Relaxed structures: In2GaAlO6

One point defect at a time was put into In2GaAlO6: O vacancy (next to 1 Al and 2 Ga); O vacancy (next to 2 Al and 1 In); In vacancy (4-fold site). The perfect cell has 30 atoms. Its lattice was held, and the atoms relaxed.

In2GaAlO6 (P1), relaxed in r2SCAN (VASP):
30
Lattice="-1.5705 -3.1233 6.211 -4.494 -1.5616 -5.9887 6.0645 -4.6849 -0.2222" pbc="T T T"
O 0.963 -4.687 -4.737
In -3.192 -3.123 -3.951
O -1.191 -3.123 -3.204
O 2.799 -6.246 -2.638
O -3.266 -4.685 -2.416
Al -1.343 -4.685 -1.893
Al -1.343 -1.561 -1.893
O 0.524 -7.807 -1.517
O 0.524 -4.684 -1.517
Ga 1.501 -6.246 -1.253
Ga 1.501 -3.122 -1.253
O 4.381 -4.685 -1.106
Ga -4.563 -4.684 -1.03
O -1.684 -6.246 -0.884
O -1.684 -3.123 -0.884
O 2.163 -6.246 0.544
O 2.163 -3.123 0.544
O -3.901 -4.684 0.766
In 4.172 -4.687 0.899
In -1.893 -6.249 1.122
In -1.893 -3.126 1.122
O -0.607 -4.687 1.474
O -0.607 -1.564 1.474
In 1.301 -7.808 2.038
In 1.301 -4.684 2.038
O 3.303 -4.685 2.784
O -2.762 -3.123 3.007
O 1.228 -6.246 3.573
Al 3.151 -6.246 4.096
O -1.047 -4.684 4.694

A neutral O vacancy (next to 1 Al and 2 Ga) in In2GaAlO6 (P1), 30-atom cell, relaxed in r2SCAN (VASP):
29
Lattice="-1.5705 -3.1233 6.211 -4.494 -1.5616 -5.9887 6.0645 -4.6849 -0.2222" pbc="T T T"
O 0.968 -4.683 -4.652
In -3.223 -3.103 -3.992
O -1.195 -6.165 -3.178
O -1.212 -3.186 -3.204
O 2.853 -6.256 -2.64
O -3.381 -4.681 -2.436
Al -1.596 -4.687 -1.955
Al -1.3 -1.584 -1.902
O 0.555 -7.703 -1.499
O 0.556 -1.665 -1.515
Ga 1.488 -6.02 -1.263
Ga 1.478 -3.353 -1.261
O 4.493 -4.673 -1.099
Ga -4.677 -4.686 -1.023
O -1.632 -6.185 -0.876
O -1.611 -3.191 -0.896
O 2.227 -6.24 0.573
O 2.185 -3.127 0.568
O -3.935 -4.687 0.755
In 4.147 -4.661 0.9
In -1.901 -6.267 1.127
In -1.894 -3.127 1.104
O -0.611 -4.701 1.44
O -0.647 -1.548 1.475
In 1.344 -7.807 2.038
In 1.286 -4.711 2.032
O -2.703 -3.148 3.011
O 1.29 -6.244 3.577
Al 3.197 -6.214 4.104

A neutral O vacancy (next to 1 Al and 2 Ga) in In2GaAlO6 (P1), 30-atom cell, relaxed in PBEsol (VASP):
29
Lattice="-1.5674 -3.1268 6.2038 -4.4961 -1.5634 -5.9846 6.0634 -4.6902 -0.2192" pbc="T T T"
O 0.956 -4.69 -4.625
In -3.223 -3.106 -3.991
O -1.192 -6.18 -3.173
O -1.209 -3.183 -3.199
O 2.846 -6.261 -2.639
O -3.381 -4.686 -2.438
Al -1.585 -4.693 -1.953
Al -1.302 -1.584 -1.901
O 0.556 -7.716 -1.49
O 0.558 -1.661 -1.512
Ga 1.484 -6.031 -1.259
Ga 1.472 -3.35 -1.255
O 4.483 -4.679 -1.098
Ga -4.673 -4.689 -1.021
O -1.635 -6.198 -0.877
O -1.611 -3.19 -0.896
O 2.225 -6.247 0.574
O 2.183 -3.132 0.573
O -3.929 -4.691 0.756
In 4.148 -4.667 0.9
In -1.896 -6.274 1.125
In -1.89 -3.131 1.104
O -0.603 -4.706 1.412
O -0.646 -1.549 1.473
In 1.343 -7.815 2.031
In 1.287 -4.716 2.029
O -2.701 -3.148 3.009
O 1.283 -6.253 3.57
Al 3.197 -6.224 4.095

A neutral O vacancy (next to 2 Al and 1 In) in In2GaAlO6 (P1), 30-atom cell, relaxed in r2SCAN (VASP):
29
Lattice="-1.5705 -3.1233 6.211 -4.494 -1.5616 -5.9887 6.0645 -4.6849 -0.2222" pbc="T T T"
O 0.95 -4.788 -4.725
In -3.25 -3.1 -3.96
O -1.2 -3.129 -3.212
O 2.838 -6.263 -2.541
O -3.26 -4.682 -2.422
Al -1.321 -4.684 -1.942
Al -1.317 -1.729 -1.949
O 0.497 -7.814 -1.507
O 0.57 -4.668 -1.543
Ga 1.484 -6.254 -1.191
Ga 1.504 -3.084 -1.248
Ga -4.529 -4.665 -1.032
O -1.597 -6.206 -0.906
O -1.633 -3.183 -0.836
In 4.304 -4.751 0.386
O 2.032 -6.354 0.619
O 2.055 -2.997 0.555
O -3.874 -4.659 0.789
In -1.873 -6.337 1.103
In -1.943 -3.168 1.2
O -0.649 -4.732 1.599
O -0.712 -1.576 1.625
In 1.346 -4.646 1.928
In 1.247 -7.792 2.159
O 3.33 -4.625 2.662
O 3.266 -7.805 3.007
O 1.282 -6.197 3.632
Al 3.233 -6.014 3.883
O -1.086 -4.646 4.752

A neutral O vacancy (next to 2 Al and 1 In) in In2GaAlO6 (P1), 30-atom cell, relaxed in PBEsol (VASP):
29
Lattice="-1.5674 -3.1268 6.2038 -4.4961 -1.5634 -5.9846 6.0634 -4.6902 -0.2192" pbc="T T T"
O 0.947 -4.8 -4.74
In -3.256 -3.102 -3.964
O -1.201 -3.136 -3.212
O 2.835 -6.266 -2.54
O -3.264 -4.686 -2.425
Al -1.316 -1.726 -1.951
Al -1.322 -4.688 -1.947
O 0.503 -7.822 -1.499
O 0.572 -4.673 -1.538
Ga 1.485 -6.259 -1.187
Ga 1.506 -3.088 -1.241
Ga -4.526 -4.669 -1.028
O -1.604 -6.213 -0.911
O -1.637 -3.184 -0.838
In 4.275 -4.758 0.397
O 2.048 -6.355 0.621
O 2.068 -3.006 0.559
O -3.866 -4.664 0.79
In -1.868 -6.345 1.097
In -1.94 -3.173 1.197
O -0.653 -4.739 1.607
O -0.723 -1.569 1.63
In 1.343 -4.652 1.931
In 1.246 -7.803 2.149
O 3.335 -4.627 2.653
O 3.27 -7.816 3.013
O 1.281 -6.209 3.625
Al 3.237 -6.028 3.878
O -1.079 -4.65 4.758

A neutral In vacancy (4-fold site) in In2GaAlO6 (P1), 30-atom cell, spin-polarized, relaxed in r2SCAN (VASP):
29
Lattice="-1.5705 -3.1233 6.211 -4.494 -1.5616 -5.9887 6.0645 -4.6849 -0.2222" pbc="T T T"
O 0.951 -4.767 -4.715
In -3.299 -3.114 -3.94
O -1.228 -3.106 -3.151
O 2.837 -6.214 -2.644
O -3.245 -4.668 -2.359
Al -1.313 -4.704 -1.87
Al -1.301 -1.558 -1.911
O 0.564 -7.758 -1.514
O 0.527 -4.639 -1.512
Ga 1.536 -6.189 -1.266
Ga 1.555 -3.109 -1.243
O 4.446 -4.678 -1.113
Ga -4.593 -4.675 -1.01
O -1.764 -3.098 -0.854
O -1.645 -6.227 -0.831
O 2.06 -6.093 0.558
O 2.2 -3.083 0.555
O -4.08 -4.785 0.801
In 4.22 -4.938 0.934
In -1.94 -6.261 1.173
O -0.629 -4.569 1.249
O -0.698 -1.934 1.426
In 1.427 -7.778 1.86
In 1.283 -4.621 2.04
O 3.317 -4.674 2.809
O -2.715 -3.072 3.113
O 1.255 -6.233 3.545
Al 3.188 -6.181 4.106
O -1.028 -4.7 4.642

A neutral In vacancy (4-fold site) in In2GaAlO6 (P1), 30-atom cell, spin-polarized, relaxed in PBEsol (VASP):
29
Lattice="-1.5674 -3.1268 6.2038 -4.4961 -1.5634 -5.9846 6.0634 -4.6902 -0.2192" pbc="T T T"
O 0.956 -4.719 -4.709
In -3.273 -3.148 -3.954
O -1.218 -3.124 -3.158
O 2.82 -6.252 -2.642
O -3.257 -4.678 -2.372
Al -1.318 -4.707 -1.864
Al -1.303 -1.58 -1.893
O 0.557 -7.79 -1.516
O 0.533 -4.671 -1.516
Ga 1.53 -6.223 -1.254
Ga 1.549 -3.138 -1.22
O 4.438 -4.688 -1.098
Ga -4.591 -4.699 -1.012
O -1.742 -3.124 -0.867
O -1.666 -6.24 -0.832
O 2.059 -6.123 0.567
O 2.213 -3.138 0.566
O -4.053 -4.806 0.795
In 4.167 -4.836 0.941
In -1.87 -6.141 1.183
O -0.66 -4.439 1.303
O -0.661 -1.827 1.263
In 1.447 -7.813 1.875
In 1.237 -4.663 2.041
O 3.298 -4.695 2.819
O -2.721 -3.122 3.129
O 1.252 -6.261 3.555
Al 3.179 -6.207 4.099
O -1.014 -4.725 4.649
